Relaxed structures: LuCu6Al6

Biaxial strain was applied to LuCu6Al6 in the (001) plane. Positive strain is tensile. Indices refer to the conventional cell of the ordered crystal (Immm). On the tetragonal axes of the simpler crystal in which Al and Cu aren't told apart, (001) is of the type {100}. The atoms and the rest of the lattice relaxed, so that the only stress is the imposed one.

LuCu6Al6 (Immm), relaxed in PBE (GPAW):
{"group": "Immm", "cell": {"a": 5.077, "b": 8.575, "c": 8.709}, "sites": [["Al", "4g", 0, 0.3457, 0], ["Al", "4i", 0, 0, 0.3473], ["Al", "4j", 0, 0.5, 0.3031], ["Cu", "4h", 0, 0.2697, 0.5], ["Cu", "8k", 0.25, 0.25, 0.25], ["Lu", "2a", 0, 0, 0]]}

LuCu6Al6 (Immm), -1.6% biaxial strain in the (001) plane, relaxed in PBE (GPAW):
{"group": "Immm", "cell": {"a": 4.996, "b": 8.438, "c": 8.794}, "sites": [["Al", "4g", 0, 0.3457, 0], ["Al", "4i", 0, 0, 0.3481], ["Al", "4j", 0, 0.5, 0.3037], ["Cu", "4h", 0, 0.2704, 0.5], ["Cu", "8k", 0.25, 0.25, 0.25], ["Lu", "2a", 0, 0, 0]]}

LuCu6Al6 (Immm), -0.8% biaxial strain in the (001) plane, relaxed in PBE (GPAW):
{"group": "Immm", "cell": {"a": 5.036, "b": 8.506, "c": 8.75}, "sites": [["Al", "4g", 0, 0.3457, 0], ["Al", "4i", 0, 0, 0.3477], ["Al", "4j", 0, 0.5, 0.3034], ["Cu", "4h", 0, 0.2701, 0.5], ["Cu", "8k", 0.25, 0.25, 0.25], ["Lu", "2a", 0, 0, 0]]}

LuCu6Al6 (Immm), +0.8% biaxial strain in the (001) plane, relaxed in PBE (GPAW):
{"group": "Immm", "cell": {"a": 5.117, "b": 8.643, "c": 8.671}, "sites": [["Al", "4g", 0, 0.3458, 0], ["Al", "4i", 0, 0, 0.347], ["Al", "4j", 0, 0.5, 0.3029], ["Cu", "4h", 0, 0.2693, 0.5], ["Cu", "8k", 0.25, 0.25, 0.25], ["Lu", "2a", 0, 0, 0]]}

LuCu6Al6 (Immm), +1.6% biaxial strain in the (001) plane, relaxed in PBE (GPAW):
{"group": "Immm", "cell": {"a": 5.158, "b": 8.637, "c": 8.712}, "sites": [["Al", "4g", 0, 0.3467, 0], ["Al", "4h", 0, 0.3027, 0.5], ["Al", "4i", 0, 0, 0.3459], ["Cu", "4j", 0, 0.5, 0.2689], ["Cu", "8k", 0.25, 0.25, 0.25], ["Lu", "2a", 0, 0, 0]]}

LuCu6Al6 (Immm), +1.6% biaxial strain in the (001) plane, other dimensions held, relaxed in PBE (GPAW):
{"group": "Immm", "cell": {"a": 5.158, "b": 8.709, "c": 8.712}, "sites": [["Al", "4g", 0, 0.3469, 0], ["Al", "4h", 0, 0.3027, 0.5], ["Al", "4i", 0, 0, 0.3458], ["Cu", "4j", 0, 0.5, 0.269], ["Cu", "8k", 0.25, 0.25, 0.25], ["Lu", "2a", 0, 0, 0]]}
